MoMnFeAl (F-43m)

The starting structure is a calculated one from the Alexandria database (agm003162740).

Method
GPAW relaxed the cell in PBEsol, with GPAW's PBE PAW data sets, plane waves to 550 eV, Gaussian smearing of 0.1 eV. That geometry also served for the hybrid HSE06 (VASP). A copy was also relaxed with the machine-learned potential MACE-MPA-0 and r2SCAN (VASP).

Computing times, on virtual CPUs of a shared Intel Xeon server
Method | k-points | One run
PBEsol (GPAW) | 12×12×12 | 37 s on 2 CPUs
r2SCAN (VASP) | 12×12×12 | not given
rMS-RPBEl (VASP) | 12×12×12 | not given
HSE06 (VASP) | 12×12×12 | not given
MACE-MPA-0 | n/a | under 1 s on 1 CPU
PBEsol+DMFT (w2dynamics) | 10×10×10 | not given
One run is the wall time to compute the 4-atom cell from scratch, at fixed geometry with those k-points, plus any analysis of its bands, orbitals and charges, which differs between methods. HSE06 (VASP) takes its exact exchange from every second k-point along each axis. DMFT's k-points and times are for primitive cells, which can have fewer atoms, and one run covers its bands and all the iterations of its loop.

The properties listed below are for a state with no moment on Fe or Mn. The formation energy's elemental references include antiferromagnetic fcc Mn. The Fermi velocity is from interpolated bands, which at times puts it 10 to 20% too low. HSE06 tends to make a metal's bands too wide and its moments too large, so a GGA is often nearer to measurement. The density of states is a broadened average over interpolated bands, and can be 20% or more from the value at the Fermi level itself.

Properties
Property | PBEsol | HSE06 | MACE-MPA-0 | r2SCAN
Formation energy (eV/atom) | −0.235 | n/a | −0.207 | −0.056
Volume per atom (Å³) | 12.22 | n/a | 12.72 | 12.30
Bulk modulus (GPa) | 250 | n/a | 194 | 250
Density of states at E_F (states/eV per atom) | 0.46 | 0.06 | n/a | 0.27
Shear modulus (GPa) | 127 | n/a | 79 | 143
Debye temperature from elasticity (K) | 577 | n/a | 460 | 610
Highest phonon at Γ (cm⁻¹) | 362 | n/a | 337 | 364
Mean Fermi velocity (10⁵ m/s) | 2.0 | n/a | n/a | 2.1

It has no band gap in PBEsol, and the states at the Fermi level are mainly Mn d and Fe d. It has none in HSE06 either. Dynamical mean-field theory (PBEsol+DMFT in w2dynamics; U = 6.6 eV and J = 0.82 eV on Fe d; U = 6 eV and J = 0.76 eV on Mn d; U = 3.2 eV and J = 0.53 eV on Mo d) describes the paramagnet at 600 K. Such results depend on U and J. The paramagnet is a Fermi liquid. It has a mass enhancement of 1.3 and no large unscreened d moment.

Stability
At 0 K, PBEsol finds no imaginary vibration at the zone centre.

Structure
The crystal is cubic, F-43m (No. 216), with a = 5.804 Å. Its sites are Al 4b (0, 0, 1/2); Mn 4c (1/4, 1/4, 1/4); Fe 4d (1/4, 1/4, 3/4); Mo 4a (0, 0, 0).